Relaxed structures: BaSbGaS4

In BaSbGaS4, one S atom in 16 (site 1 of 3) was replaced by Se, Br or I. All runs used one cell of 28 atoms, in which the atoms and the lattice relaxed.

Se substituting for S (site 1 of 3) in BaSbGaS4 (P21/m), 1 in 16, relaxed in PBEsol:
28
Lattice="4.2283 0 7.9588 -6.7302 6.6824 0.087 -6.7302 -6.6824 0.087" pbc="T T T"
Sb -1.889 1.646 0.034
Sb -8.619 1.695 0.121
S -7.24 5.012 0.811
S -7.256 -1.671 0.854
Ga -5.503 -5.011 1.517
Ga -5.503 1.67 1.517
S -4.055 -3.272 1.811
S -4.055 -0.069 1.811
S -4.047 3.408 1.816
S -10.777 -0.067 1.903
S -0.219 1.663 3.099
S -6.949 1.679 3.186
Ba -6.18 -1.671 3.744
Ba -6.157 5.012 3.702
Ba -2.993 -5.047 4.399
Ba -2.993 1.706 4.399
Se -2.325 -1.671 4.865
S -8.97 -1.671 5.047
S 1.563 0.064 6.207
S -5.215 -3.425 6.343
S -5.215 0.084 6.343
S -5.167 3.277 6.293
Ga -3.718 5.012 6.608
Ga -3.795 -1.671 6.679
S -1.996 -4.996 7.319
S -1.996 1.655 7.319
Sb -0.643 -1.671 8.017
Sb -7.341 -1.671 8.093

Br substituting for S (site 1 of 3) in BaSbGaS4 (P21/m), 1 in 16, spin-polarized, relaxed in PBEsol:
28
Lattice="4.4551 0 7.8003 -7.0004 6.7172 0.035 -7.0004 -6.7172 0.035" pbc="T T T"
Sb -5.052 -1.679 0.103
Sb -1.829 1.662 0.121
Sb -8.829 1.697 0.156
S -7.502 5.038 0.716
S -7.484 -1.679 0.772
Ga -5.715 -5.061 1.47
Ga -5.715 1.702 1.47
S -11.279 -0.085 1.735
S -4.279 3.444 1.7
S -4.338 -3.286 1.886
S -4.338 -0.073 1.886
S -0.309 1.61 2.979
S -7.31 1.749 3.014
Ba -6.284 5.038 3.57
Ba -6.524 -1.679 3.702
Ba -3.068 -5.241 4.223
Ba -3.068 1.883 4.223
S -9.389 -1.679 4.784
Br -2.241 -1.679 4.753
S -5.149 -3.486 6.007
S -5.149 0.127 6.007
S 1.715 0.084 6.077
S -5.286 3.275 6.112
Ga -3.894 5.038 6.404
Ga -3.973 -1.679 6.546
S -2.035 -5.022 7.129
S -2.035 1.663 7.129
Sb -7.736 -1.679 7.709
